Relaxed structures: Ge3N4

Biaxial strain was applied to Ge3N4 in the (110) plane. Positive strain is tensile. The atoms and the rest of the lattice relaxed, so that the only stress is the imposed one.

Ge3N4 (Fd-3m), relaxed in HSE06 (VASP):
{"group": "Fd-3m", "origin": 2, "cell": {"a": 8.186}, "sites": [["Ge", "8a", 0.125, 0.125, 0.125], ["Ge", "16d", 0, 0, 0.5], ["N", "32e", 0.008, 0.008, 0.742]]}

Ge3N4 (Fd-3m), relaxed in PBEsol+D3 (GPAW):
{"group": "Fd-3m", "origin": 2, "cell": {"a": 8.225}, "sites": [["Ge", "8a", 0.125, 0.125, 0.125], ["Ge", "16d", 0, 0, 0.5], ["N", "32e", 0.0082, 0.0082, 0.7418]]}

Ge3N4 (Fd-3m), relaxed in BLYP+D3(BJ) (SIESTA):
{"group": "Fd-3m", "origin": 2, "cell": {"a": 8.37}, "sites": [["Ge", "8b", 0.125, 0.125, 0.625], ["Ge", "16c", 0, 0, 0], ["N", "32e", 0.0083, 0.0083, 0.2417]]}

Ge3N4 (Fd-3m), -0.8% biaxial strain in the (110) plane, relaxed in HSE06 (VASP):
{"group": "Imma", "cell": {"a": 5.743, "b": 5.81, "c": 8.122}, "sites": [["Ge", "4a", 0, 0, 0], ["Ge", "4d", 0.25, 0.25, 0.75], ["Ge", "4e", 0, 0.25, 0.3744], ["N", "8h", 0, 0.0161, 0.7577], ["N", "8i", 0.2338, 0.25, 0.9925]]}

Ge3N4 (Fd-3m), -0.8% biaxial strain in the (110) plane, relaxed in PBEsol (VASP):
{"group": "Imma", "cell": {"a": 5.773, "b": 5.839, "c": 8.164}, "sites": [["Ge", "4a", 0, 0, 0], ["Ge", "4d", 0.25, 0.25, 0.75], ["Ge", "4e", 0, 0.25, 0.3744], ["N", "8h", 0, 0.0162, 0.7578], ["N", "8i", 0.2337, 0.25, 0.9925]]}

Ge3N4 (Fd-3m), -0.8% biaxial strain in the (110) plane, relaxed in r2SCAN (VASP):
{"group": "Imma", "cell": {"a": 5.769, "b": 5.835, "c": 8.158}, "sites": [["Ge", "4a", 0, 0, 0], ["Ge", "4d", 0.25, 0.25, 0.75], ["Ge", "4e", 0, 0.25, 0.3744], ["N", "8h", 0, 0.0163, 0.7578], ["N", "8i", 0.2337, 0.25, 0.9924]]}

Ge3N4 (Fd-3m), -1.6% biaxial strain in the (110) plane, relaxed in HSE06 (VASP):
{"group": "Imma", "cell": {"a": 5.697, "b": 5.832, "c": 8.056}, "sites": [["Ge", "4a", 0, 0, 0], ["Ge", "4d", 0.25, 0.25, 0.75], ["Ge", "4e", 0, 0.25, 0.3737], ["N", "8h", 0, 0.0163, 0.7574], ["N", "8i", 0.2336, 0.25, 0.993]]}

Ge3N4 (Fd-3m), -1.6% biaxial strain in the (110) plane, relaxed in PBEsol (VASP):
{"group": "Imma", "cell": {"a": 5.726, "b": 5.861, "c": 8.098}, "sites": [["Ge", "4a", 0, 0, 0], ["Ge", "4d", 0.25, 0.25, 0.75], ["Ge", "4e", 0, 0.25, 0.3737], ["N", "8h", 0, 0.0164, 0.7574], ["N", "8i", 0.2335, 0.25, 0.9931]]}

Ge3N4 (Fd-3m), -1.6% biaxial strain in the (110) plane, relaxed in r2SCAN (VASP):
{"group": "Imma", "cell": {"a": 5.722, "b": 5.856, "c": 8.092}, "sites": [["Ge", "4a", 0, 0, 0], ["Ge", "4d", 0.25, 0.25, 0.75], ["Ge", "4e", 0, 0.25, 0.3737], ["N", "8h", 0, 0.0164, 0.7574], ["N", "8i", 0.2336, 0.25, 0.993]]}

Ge3N4 (Fd-3m), -2.4% biaxial strain in the (110) plane, relaxed in HSE06 (VASP):
{"group": "Imma", "cell": {"a": 5.65, "b": 5.856, "c": 7.991}, "sites": [["Ge", "4a", 0, 0, 0], ["Ge", "4d", 0.25, 0.25, 0.75], ["Ge", "4e", 0, 0.25, 0.373], ["N", "8h", 0, 0.0164, 0.757], ["N", "8i", 0.2334, 0.25, 0.9936]]}

Ge3N4 (Fd-3m), -2.4% biaxial strain in the (110) plane, relaxed in PBEsol (VASP):
{"group": "Imma", "cell": {"a": 5.68, "b": 5.885, "c": 8.032}, "sites": [["Ge", "4a", 0, 0, 0], ["Ge", "4d", 0.25, 0.25, 0.75], ["Ge", "4e", 0, 0.25, 0.3729], ["N", "8h", 0, 0.0166, 0.7569], ["N", "8i", 0.2332, 0.25, 0.9937]]}

Ge3N4 (Fd-3m), -2.4% biaxial strain in the (110) plane, relaxed in r2SCAN (VASP):
{"group": "Imma", "cell": {"a": 5.676, "b": 5.879, "c": 8.027}, "sites": [["Ge", "4a", 0, 0, 0], ["Ge", "4d", 0.25, 0.25, 0.75], ["Ge", "4e", 0, 0.25, 0.373], ["N", "8h", 0, 0.0166, 0.757], ["N", "8i", 0.2333, 0.25, 0.9936]]}

Ge3N4 (Fd-3m), -2.4% biaxial strain in the (110) plane, relaxed in PBEsol+D3 (GPAW):
{"group": "Imma", "cell": {"a": 5.676, "b": 5.888, "c": 8.027}, "sites": [["Ge", "4a", 0, 0, 0], ["Ge", "4d", 0.25, 0.25, 0.75], ["Ge", "4e", 0, 0.25, 0.3727], ["N", "8h", 0, 0.0169, 0.7568], ["N", "8i", 0.2327, 0.25, 0.9937]]}

Ge3N4 (Fd-3m), -2.4% biaxial strain in the (110) plane, relaxed in BLYP+D3(BJ) (SIESTA):
{"group": "Imma", "cell": {"a": 5.776, "b": 5.975, "c": 8.169}, "sites": [["Ge", "4a", 0, 0, 0], ["Ge", "4d", 0.25, 0.25, 0.75], ["Ge", "4e", 0, 0.25, 0.3733], ["N", "8h", 0, 0.017, 0.7572], ["N", "8i", 0.2328, 0.25, 0.9935]]}

Ge3N4 (Fd-3m), -2.4% biaxial strain in the (110) plane, other dimensions held, relaxed in HSE06 (VASP):
{"group": "Imma", "cell": {"a": 5.65, "b": 5.789, "c": 7.991}, "sites": [["Ge", "4a", 0, 0, 0], ["Ge", "4d", 0.25, 0.25, 0.75], ["Ge", "4e", 0, 0.25, 0.3736], ["N", "8h", 0, 0.016, 0.7571], ["N", "8i", 0.2338, 0.25, 0.9933]]}

Ge3N4 (Fd-3m), -2.4% biaxial strain in the (110) plane, other dimensions held, relaxed in PBEsol (VASP):
{"group": "Imma", "cell": {"a": 5.68, "b": 5.819, "c": 8.032}, "sites": [["Ge", "4a", 0, 0, 0], ["Ge", "4d", 0.25, 0.25, 0.75], ["Ge", "4e", 0, 0.25, 0.3735], ["N", "8h", 0, 0.0161, 0.7571], ["N", "8i", 0.2337, 0.25, 0.9933]]}

Ge3N4 (Fd-3m), -2.4% biaxial strain in the (110) plane, other dimensions held, relaxed in r2SCAN (VASP):
{"group": "Imma", "cell": {"a": 5.676, "b": 5.815, "c": 8.027}, "sites": [["Ge", "4a", 0, 0, 0], ["Ge", "4d", 0.25, 0.25, 0.75], ["Ge", "4e", 0, 0.25, 0.3736], ["N", "8h", 0, 0.0161, 0.7571], ["N", "8i", 0.2338, 0.25, 0.9932]]}
